Relaxed structures: Li2SiTeO6

In Li2SiTeO6, every Te atom was replaced by S, Se or W. Each began in the structure of Li2SiTeO6, and the atoms and the lattice relaxed within its symmetry.

Li2SiTeO6 (R3), relaxed in PBEsol (our DFT code):
{"group": "R3", "cell": {"a": 4.907, "c": 14.289}, "sites": [["Li", "3a", 0, 0, 0.7325], ["Li", "3a", 0, 0, 0.9968], ["O", "9b", 0.0467, 0.3448, 0.1288], ["O", "9b", 0.0494, 0.6869, 0.2748], ["Si", "3a", 0, 0, 0.5296], ["Te", "3a", 0, 0, 0.2071]]}

Li2SiTeO6 (R3), relaxed in LDA (GPAW):
{"group": "R3", "cell": {"a": 4.859, "c": 14.016}, "sites": [["Li", "3a", 0, 0, 0], ["Li", "3a", 0, 0, 0.731], ["O", "9b", 0.0449, 0.3412, 0.1279], ["O", "9b", 0.0484, 0.6878, 0.2753], ["Si", "3a", 0, 0, 0.5288], ["Te", "3a", 0, 0, 0.2075]]}

Li2SiTeO6 (R3), relaxed in MS2 (GPAW):
{"group": "R3", "cell": {"a": 4.894, "c": 14.293}, "sites": [["Li", "3a", 0, 0, 0.0012], ["Li", "3a", 0, 0, 0.2683], ["O", "9b", 0.0087, 0.379, 0.2044], ["O", "9b", 0.0226, 0.7156, 0.3922], ["Si", "3a", 0, 0, 0.4706], ["Te", "3a", 0, 0, 0.7931]]}

Li2SiTeO6 (R3), relaxed in mBEEF (VASP):
{"group": "R3", "cell": {"a": 4.885, "c": 14.296}, "sites": [["Li", "3a", 0, 0, 0.0074], ["Li", "3a", 0, 0, 0.2643], ["O", "9b", 0.0116, 0.3786, 0.2034], ["O", "9b", 0.0214, 0.7149, 0.3926], ["Si", "3a", 0, 0, 0.4697], ["Te", "3a", 0, 0, 0.7936]]}

Li2SiTeO6 (R3), relaxed in PBE0+SOC (our DFT code):
{"group": "R3", "cell": {"a": 4.882, "c": 14.357}, "sites": [["Li", "3a", 0, 0, 0.0057], ["Li", "3a", 0, 0, 0.2664], ["O", "9b", 0.0107, 0.3793, 0.2029], ["O", "9b", 0.0231, 0.7156, 0.393], ["Si", "3a", 0, 0, 0.4697], ["Te", "3a", 0, 0, 0.7935]]}

Li2SiSO6 (R3), relaxed in PBEsol (our DFT code):
{"group": "R3", "cell": {"a": 4.567, "c": 13.957}, "sites": [["Li", "3a", 0, 0, 0.2646], ["Li", "3a", 0, 0, 0.995], ["O", "9b", 0.0503, 0.7052, 0.3972], ["O", "9b", 0.0522, 0.3545, 0.5352], ["S", "3a", 0, 0, 0.7963], ["Si", "3a", 0, 0, 0.47]]}

Li2SiSO6 (R3), relaxed in r2SCAN (our DFT code):
{"group": "R3", "cell": {"a": 4.556, "c": 13.908}, "sites": [["Li", "3a", 0, 0, 0.0057], ["Li", "3a", 0, 0, 0.7344], ["O", "9b", 0.0117, 0.6283, 0.936], ["O", "9b", 0.0209, 0.3849, 0.7983], ["S", "3a", 0, 0, 0.2039], ["Si", "3a", 0, 0, 0.5299]]}

Li2SiSO6 (R3), relaxed in LDA (GPAW):
{"group": "R3", "cell": {"a": 4.543, "c": 13.745}, "sites": [["Li", "3a", 0, 0, 0.2674], ["Li", "3a", 0, 0, 0.9937], ["O", "9b", 0.0506, 0.7052, 0.3963], ["O", "9b", 0.0519, 0.3559, 0.5356], ["S", "3a", 0, 0, 0.7958], ["Si", "3a", 0, 0, 0.4704]]}

Li2SiSO6 (R3), relaxed in MS2 (GPAW):
{"group": "R3", "cell": {"a": 4.575, "c": 13.998}, "sites": [["Li", "3a", 0, 0, 0.266], ["Li", "3a", 0, 0, 0.9942], ["O", "9b", 0.051, 0.7054, 0.3973], ["O", "9b", 0.053, 0.3554, 0.5349], ["S", "3a", 0, 0, 0.7963], ["Si", "3a", 0, 0, 0.4699]]}

Li2SiSO6 (R3), relaxed in mBEEF (VASP):
{"group": "R3", "cell": {"a": 4.544, "c": 13.919}, "sites": [["Li", "3a", 0, 0, 0.2608], ["Li", "3a", 0, 0, 0.9948], ["O", "9b", 0.0508, 0.704, 0.3985], ["O", "9b", 0.0534, 0.3554, 0.535], ["S", "3a", 0, 0, 0.7968], ["Si", "3a", 0, 0, 0.47]]}

Li2SiSO6 (R3), relaxed in PBE0+SOC (our DFT code):
{"group": "R3", "cell": {"a": 4.542, "c": 13.984}, "sites": [["Li", "3a", 0, 0, 0.0039], ["Li", "3a", 0, 0, 0.7369], ["O", "9b", 0.0137, 0.629, 0.935], ["O", "9b", 0.0223, 0.3865, 0.7992], ["S", "3a", 0, 0, 0.2033], ["Si", "3a", 0, 0, 0.5304]]}

Li2SiSeO6 (R3), relaxed in PBEsol (our DFT code):
{"group": "R3", "cell": {"a": 4.724, "c": 14.161}, "sites": [["Li", "3a", 0, 0, 0.2652], ["Li", "3a", 0, 0, 0.9974], ["O", "9b", 0.0099, 0.6311, 0.061], ["O", "9b", 0.0438, 0.3373, 0.5374], ["Se", "3a", 0, 0, 0.7951], ["Si", "3a", 0, 0, 0.4702]]}

Li2SiSeO6 (R3), relaxed in r2SCAN (our DFT code):
{"group": "R3", "cell": {"a": 4.71, "c": 14.109}, "sites": [["Li", "3a", 0, 0, 0.2662], ["Li", "3a", 0, 0, 0.9967], ["O", "9b", 0.0088, 0.6307, 0.0612], ["O", "9b", 0.0435, 0.3377, 0.537], ["Se", "3a", 0, 0, 0.795], ["Si", "3a", 0, 0, 0.4703]]}

Li2SiSeO6 (R3), relaxed in LDA (GPAW):
{"group": "R3", "cell": {"a": 4.699, "c": 13.929}, "sites": [["Li", "3a", 0, 0, 0.0045], ["Li", "3a", 0, 0, 0.7325], ["O", "9b", 0.0051, 0.377, 0.7952], ["O", "9b", 0.0452, 0.7018, 0.2733], ["Se", "3a", 0, 0, 0.2054], ["Si", "3a", 0, 0, 0.5293]]}

Li2SiSeO6 (R3), relaxed in MS2 (GPAW):
{"group": "R3", "cell": {"a": 4.732, "c": 14.196}, "sites": [["Li", "3a", 0, 0, 0.2663], ["Li", "3a", 0, 0, 0.9961], ["O", "9b", 0.0094, 0.6306, 0.0611], ["O", "9b", 0.0445, 0.3379, 0.5373], ["Se", "3a", 0, 0, 0.7951], ["Si", "3a", 0, 0, 0.4703]]}

Li2SiSeO6 (R3), relaxed in mBEEF (VASP):
{"group": "R3", "cell": {"a": 4.71, "c": 14.16}, "sites": [["Li", "3a", 0, 0, 0.262], ["Li", "3a", 0, 0, 0], ["O", "9b", 0.0088, 0.6309, 0.0618], ["O", "9b", 0.0433, 0.337, 0.5367], ["Se", "3a", 0, 0, 0.7956], ["Si", "3a", 0, 0, 0.4698]]}

Li2SiSeO6 (R3), relaxed in PBE0+SOC (our DFT code):
{"group": "R3", "cell": {"a": 4.695, "c": 14.199}, "sites": [["Li", "3a", 0, 0, 0.2638], ["Li", "3a", 0, 0, 0.999], ["O", "9b", 0.0063, 0.6287, 0.0623], ["O", "9b", 0.0447, 0.3391, 0.536], ["Se", "3a", 0, 0, 0.7956], ["Si", "3a", 0, 0, 0.4698]]}

Li2SiWO6 (R3), relaxed in PBEsol (our DFT code):
{"group": "R3", "cell": {"a": 4.899, "c": 14.008}, "sites": [["Li", "3a", 0, 0, 0.2676], ["Li", "3a", 0, 0, 0.9893], ["O", "9b", 0.0048, 0.3854, 0.2073], ["O", "9b", 0.0194, 0.716, 0.3934], ["Si", "3a", 0, 0, 0.4785], ["W", "3a", 0, 0, 0.7854]]}

Li2SiWO6 (R3), relaxed in LDA (GPAW):
{"group": "R3", "cell": {"a": 4.862, "c": 13.778}, "sites": [["Li", "3a", 0, 0, 0.2684], ["Li", "3a", 0, 0, 0.9876], ["O", "9b", 0.0025, 0.3835, 0.2082], ["O", "9b", 0.0195, 0.7155, 0.3928], ["Si", "3a", 0, 0, 0.4797], ["W", "3a", 0, 0, 0.7841]]}

Li2SiWO6 (R3), relaxed in MS2 (GPAW):
{"group": "R3", "cell": {"a": 4.903, "c": 14.055}, "sites": [["Li", "3a", 0, 0, 0.0119], ["Li", "3a", 0, 0, 0.7323], ["O", "9b", 0.0494, 0.687, 0.2731], ["O", "9b", 0.0519, 0.3374, 0.1259], ["Si", "3a", 0, 0, 0.5208], ["W", "3a", 0, 0, 0.2151]]}

Li2SiWO6 (R3), relaxed in PBE0+SOC (our DFT code):
{"group": "R3", "cell": {"a": 4.886, "c": 14.075}, "sites": [["Li", "3a", 0, 0, 0.0101], ["Li", "3a", 0, 0, 0.7339], ["O", "9b", 0.05, 0.688, 0.2723], ["O", "9b", 0.0529, 0.3385, 0.1268], ["Si", "3a", 0, 0, 0.5213], ["W", "3a", 0, 0, 0.2144]]}

Li2SiSeO6 (R3), held on the lattice of Li2SiTeO6, relaxed in HSE06 (our DFT code):
{"group": "R3", "cell": {"a": 4.882, "c": 14.372}, "sites": [["Li", "3a", 0, 0, 0.7452], ["Li", "3a", 0, 0, 0.9935], ["O", "9b", 0.0062, 0.3839, 0.7984], ["O", "9b", 0.049, 0.7109, 0.2696], ["Se", "3a", 0, 0, 0.2037], ["Si", "3a", 0, 0, 0.5307]]}

Li2SiSeO6 (R3), held on the lattice of Li2SiTeO6, relaxed in PBEsol (our DFT code):
{"group": "R3", "cell": {"a": 4.907, "c": 14.288}, "sites": [["Li", "3a", 0, 0, 0.0037], ["Li", "3a", 0, 0, 0.258], ["O", "9b", 0.0091, 0.625, 0.062], ["O", "9b", 0.0497, 0.3375, 0.5366], ["Se", "3a", 0, 0, 0.7957], ["Si", "3a", 0, 0, 0.4697]]}

Li2SiSeO6 (R3), held on the lattice of Li2SiTeO6, relaxed in r2SCAN (our DFT code):
{"group": "R3", "cell": {"a": 4.892, "c": 14.24}, "sites": [["Li", "3a", 0, 0, 0.7407], ["Li", "3a", 0, 0, 0.9973], ["O", "9b", 0.0046, 0.3828, 0.7971], ["O", "9b", 0.05, 0.7086, 0.271], ["Se", "3a", 0, 0, 0.2045], ["Si", "3a", 0, 0, 0.5301]]}

Li2SiSeO6 (R3), held on the lattice of Li2SiTeO6, relaxed in LDA (GPAW):
{"group": "R3", "cell": {"a": 4.859, "c": 14.016}, "sites": [["Li", "3a", 0, 0, 0.7382], ["Li", "3a", 0, 0, 0.9994], ["O", "9b", 0.0054, 0.3825, 0.7958], ["O", "9b", 0.0501, 0.7073, 0.2724], ["Se", "3a", 0, 0, 0.205], ["Si", "3a", 0, 0, 0.5296]]}

Li2SiSeO6 (R3), held on the lattice of Li2SiTeO6, relaxed in MS2 (GPAW):
{"group": "R3", "cell": {"a": 4.894, "c": 14.294}, "sites": [["Li", "3a", 0, 0, 0.0017], ["Li", "3a", 0, 0, 0.2598], ["O", "9b", 0.0088, 0.6253, 0.062], ["O", "9b", 0.0497, 0.3381, 0.5367], ["Se", "3a", 0, 0, 0.7956], ["Si", "3a", 0, 0, 0.4699]]}

Li2SiSeO6 (R3), held on the lattice of Li2SiTeO6, relaxed in mBEEF (VASP):
{"group": "R3", "cell": {"a": 4.885, "c": 14.278}, "sites": [["Li", "3a", 0, 0, 0.0077], ["Li", "3a", 0, 0, 0.2568], ["O", "9b", 0.0081, 0.6257, 0.0624], ["O", "9b", 0.0476, 0.3371, 0.5354], ["Se", "3a", 0, 0, 0.7958], ["Si", "3a", 0, 0, 0.4691]]}

Li2SiSeO6 (R3), held on the lattice of Li2SiTeO6, relaxed in PBE0+SOC (our DFT code):
{"group": "R3", "cell": {"a": 4.882, "c": 14.358}, "sites": [["Li", "3a", 0, 0, 0.0064], ["Li", "3a", 0, 0, 0.2551], ["O", "9b", 0.0047, 0.6224, 0.0637], ["O", "9b", 0.0506, 0.3396, 0.535], ["Se", "3a", 0, 0, 0.7962], ["Si", "3a", 0, 0, 0.4693]]}
